Relaxed structures: Mo2Ru4CuAl

Films of Mo2Ru4CuAl with (11-20) faces were cut to different thicknesses. Each has the bulk's composition, and bare surfaces. Indices refer to the conventional cell of the ordered crystal (R-3m). On the cubic axes of the simpler crystal in which Al and Cu aren't told apart, (11-20) is of the type {110}. The in-plane lattice was held at the bulk's, and all atoms relaxed.

Mo2Ru4CuAl (R-3m), relaxed in r2SCAN:
{"group": "R-3m", "cell": {"a": 4.279, "c": 20.974}, "sites": [["Al", "3a", 0, 0, 0], ["Cu", "3b", 0, 0, 0.5], ["Mo", "6c", 0, 0, 0.2467], ["Ru", "6c", 0, 0, 0.1226], ["Ru", "6c", 0, 0, 0.3733]]}

Mo2Ru4CuAl (R-3m), relaxed in PBEsol:
{"group": "R-3m", "cell": {"a": 4.259, "c": 20.882}, "sites": [["Al", "3a", 0, 0, 0], ["Cu", "3b", 0, 0, 0.5], ["Mo", "6c", 0, 0, 0.2465], ["Ru", "6c", 0, 0, 0.1227], ["Ru", "6c", 0, 0, 0.3734]]}

The (11-20) surface of Mo2Ru4CuAl (R-3m), 4.3 Å film, relaxed in r2SCAN:
16
Lattice="7.4148 -0.0003 0 -2.4687 6.9876 0 0 0 15.1297" pbc="T T F"
Al -1.234 3.494 6.299
Cu 3.707 0 6.467
Ru 3.736 2.644 6.502
Ru 1.21 4.343 6.502
Ru 6.225 0.877 6.583
Ru -1.279 6.11 6.583
Mo 1.294 1.728 6.723
Mo 3.652 5.259 6.723
Mo 4.886 1.765 8.406
Mo 0.06 5.222 8.406
Ru -0.044 2.616 8.546
Ru 4.99 4.371 8.546
Ru 2.445 0.849 8.628
Ru 2.501 6.138 8.628
Cu 2.473 3.494 8.663
Al 0 0 8.831

The (11-20) surface of Mo2Ru4CuAl (R-3m), 4.3 Å film, relaxed in PBEsol:
16
Lattice="7.3821 0 0 -2.4576 6.956 0 0 0 15.1297" pbc="T T F"
Al -1.229 3.478 6.268
Cu 3.691 0 6.523
Ru 3.723 2.654 6.457
Ru 1.201 4.302 6.457
Ru 6.208 0.877 6.613
Ru -1.283 6.079 6.613
Mo 1.348 1.684 6.741
Mo 3.577 5.272 6.741
Mo 4.806 1.794 8.389
Mo 0.119 5.162 8.389
Ru -0.054 2.601 8.517
Ru 4.979 4.355 8.517
Cu 2.462 3.478 8.607
Ru 2.43 0.824 8.672
Ru 2.495 6.132 8.672
Al 0 0 8.862

The (11-20) surface of Mo2Ru4CuAl (R-3m), 6.4 Å film, relaxed in r2SCAN:
24
Lattice="7.4148 -0.0003 0 -2.4687 6.9876 0 0 0 17.2593" pbc="T T F"
Al -1.234 3.494 6.208
Cu 3.707 0 6.362
Ru 3.783 2.635 6.54
Ru 1.163 4.352 6.54
Ru 6.207 0.918 6.604
Mo 1.26 1.803 6.628
Mo 3.686 5.184 6.628
Ru -1.261 6.07 6.604
Al 0 0 8.63
Ru 2.504 0.842 8.63
Mo 4.9 1.74 8.63
Ru -0.03 2.64 8.63
Cu 2.473 3.494 8.63
Ru 4.976 4.347 8.63
Mo 0.046 5.247 8.63
Ru 2.442 6.145 8.63
Mo 1.26 1.803 10.631
Mo 3.686 5.184 10.631
Ru 6.207 0.918 10.655
Ru 3.783 2.635 10.719
Ru 1.163 4.352 10.719
Ru -1.261 6.07 10.655
Cu 3.707 0 10.897
Al -1.234 3.494 11.052

The (11-20) surface of Mo2Ru4CuAl (R-3m), 6.4 Å film, relaxed in PBEsol:
24
Lattice="7.3821 0 0 -2.4576 6.956 0 0 0 17.2593" pbc="T T F"
Al -1.229 3.478 6.204
Cu 3.691 0 6.347
Ru 6.168 0.906 6.617
Mo 1.27 1.781 6.643
Ru 3.757 2.617 6.55
Ru 1.167 4.339 6.55
Mo 3.655 5.175 6.643
Ru -1.244 6.05 6.617
Al 0 0 8.63
Ru 2.503 0.832 8.63
Mo 4.88 1.754 8.63
Ru -0.032 2.628 8.63
Cu 2.462 3.478 8.63
Ru 4.957 4.328 8.63
Mo 0.045 5.202 8.63
Ru 2.422 6.124 8.63
Ru 6.168 0.906 10.643
Mo 1.27 1.781 10.617
Mo 3.655 5.175 10.617
Ru -1.244 6.05 10.643
Ru 3.757 2.617 10.709
Ru 1.167 4.339 10.709
Cu 3.691 0 10.912
Al -1.229 3.478 11.055

The (11-20) surface of Mo2Ru4CuAl (R-3m), 8.5 Å film, relaxed in r2SCAN:
32
Lattice="7.4148 -0.0003 0 -2.4687 6.9876 0 0 0 19.389" pbc="T T F"
Cu 3.707 0 6.318
Al -1.234 3.494 6.289
Ru 3.795 2.607 6.546
Ru 1.151 4.38 6.546
Ru 6.172 0.908 6.593
Mo 1.269 1.77 6.602
Mo 3.677 5.217 6.602
Ru -1.226 6.079 6.593
Al 0 0 8.613
Ru 2.468 0.843 8.586
Mo 4.877 1.745 8.602
Ru -0.027 2.618 8.616
Cu 2.473 3.494 8.604
Ru 4.973 4.37 8.616
Mo 0.069 5.242 8.602
Ru 2.478 6.144 8.586
Cu 3.707 0 10.785
Ru 6.207 0.876 10.773
Mo 1.303 1.748 10.787
Ru 3.712 2.65 10.803
Al -1.234 3.494 10.776
Ru 1.234 4.337 10.803
Mo 3.643 5.239 10.787
Ru -1.261 6.111 10.773
Ru 2.385 0.887 12.843
Mo 4.911 1.723 12.787
Ru 0.009 2.585 12.796
Ru 4.938 4.402 12.796
Mo 0.035 5.264 12.787
Ru 2.561 6.101 12.843
Al 0 0 13.1
Cu 2.473 3.494 13.071

The (11-20) surface of Mo2Ru4CuAl (R-3m), 8.5 Å film, relaxed in PBEsol:
32
Lattice="7.3821 0 0 -2.4576 6.956 0 0 0 19.389" pbc="T T F"
Cu 3.691 0 6.266
Al -1.229 3.478 6.267
Ru 6.125 0.915 6.615
Mo 1.26 1.754 6.601
Ru 3.78 2.587 6.577
Ru 1.144 4.369 6.577
Mo 3.665 5.202 6.601
Ru -1.2 6.041 6.615
Al 0 0 8.613
Ru 2.471 0.83 8.561
Ru -0.026 2.606 8.613
Cu 2.462 3.478 8.627
Ru 4.95 4.35 8.613
Ru 2.453 6.126 8.561
Mo 4.847 1.754 8.651
Mo 0.078 5.202 8.651
Mo 1.307 1.724 10.738
Mo 3.618 5.232 10.738
Cu 3.691 0 10.762
Ru 6.179 0.872 10.776
Ru 3.682 2.648 10.828
Al -1.229 3.478 10.776
Ru 1.242 4.308 10.828
Ru -1.255 6.084 10.776
Ru 2.373 0.891 12.812
Mo 4.894 1.724 12.788
Ru 0.028 2.563 12.774
Ru 4.896 4.393 12.774
Mo 0.031 5.232 12.788
Ru 2.552 6.065 12.812
Al 0 0 13.122
Cu 2.462 3.478 13.123

The (11-20) surface of Mo2Ru4CuAl (R-3m), 10.6 Å film, relaxed in r2SCAN:
40
Lattice="7.4148 -0.0003 0 -2.4687 6.9876 0 0 0 21.5187" pbc="T T F"
Al -1.234 3.494 6.271
Cu 3.707 0 6.352
Ru 3.786 2.611 6.525
Ru 1.16 4.376 6.525
Ru 6.184 0.899 6.588
Mo 1.274 1.772 6.607
Mo 3.672 5.215 6.607
Ru -1.238 6.088 6.588
Al 0 0 8.64
Ru 2.46 0.849 8.61
Mo 4.883 1.745 8.568
Ru -0.029 2.619 8.613
Cu 2.473 3.494 8.599
Ru 4.975 4.368 8.613
Mo 0.063 5.242 8.568
Ru 2.486 6.138 8.61
Cu 3.707 0 10.759
Ru 6.207 0.89 10.759
Mo 1.312 1.773 10.759
Ru 3.744 2.643 10.759
Al -1.234 3.494 10.759
Ru 1.202 4.344 10.759
Mo 3.634 5.214 10.759
Ru -1.261 6.098 10.759
Al 0 0 12.879
Ru 2.46 0.849 12.909
Ru -0.029 2.619 12.906
Cu 2.473 3.494 12.919
Ru 4.975 4.368 12.906
Ru 2.486 6.138 12.909
Mo 4.883 1.745 12.951
Mo 0.063 5.242 12.951
Ru 6.184 0.899 14.931
Mo 1.274 1.772 14.912
Mo 3.672 5.215 14.912
Ru -1.238 6.088 14.931
Ru 3.786 2.611 14.994
Ru 1.16 4.376 14.994
Cu 3.707 0 15.166
Al -1.234 3.494 15.247

The (11-20) surface of Mo2Ru4CuAl (R-3m), 10.6 Å film, relaxed in PBEsol:
40
Lattice="7.3821 0 0 -2.4576 6.956 0 0 0 21.5187" pbc="T T F"
Al -1.229 3.478 6.264
Cu 3.691 0 6.377
Ru 3.766 2.603 6.541
Ru 1.159 4.353 6.541
Ru 6.156 0.898 6.609
Mo 1.275 1.756 6.625
Mo 3.65 5.2 6.625
Ru -1.232 6.058 6.609
Ru 2.452 0.843 8.623
Mo 4.855 1.744 8.58
Ru -0.028 2.607 8.62
Cu 2.462 3.478 8.608
Ru 4.953 4.349 8.62
Mo 0.07 5.212 8.58
Ru 2.473 6.113 8.623
Al 0 0 8.654
Cu 3.691 0 10.759
Ru 6.174 0.887 10.759
Mo 1.307 1.767 10.759
Ru 3.725 2.63 10.759
Al -1.229 3.478 10.759
Ru 1.2 4.326 10.759
Mo 3.618 5.189 10.759
Ru -1.249 6.069 10.759
Al 0 0 12.864
Ru 2.452 0.843 12.896
Mo 4.855 1.744 12.938
Ru -0.028 2.607 12.899
Cu 2.462 3.478 12.911
Ru 4.953 4.349 12.899
Mo 0.07 5.212 12.938
Ru 2.473 6.113 12.896
Ru 6.156 0.898 14.909
Mo 1.275 1.756 14.893
Mo 3.65 5.2 14.893
Ru -1.232 6.058 14.909
Ru 3.766 2.603 14.978
Ru 1.159 4.353 14.978
Cu 3.691 0 15.141
Al -1.229 3.478 15.254
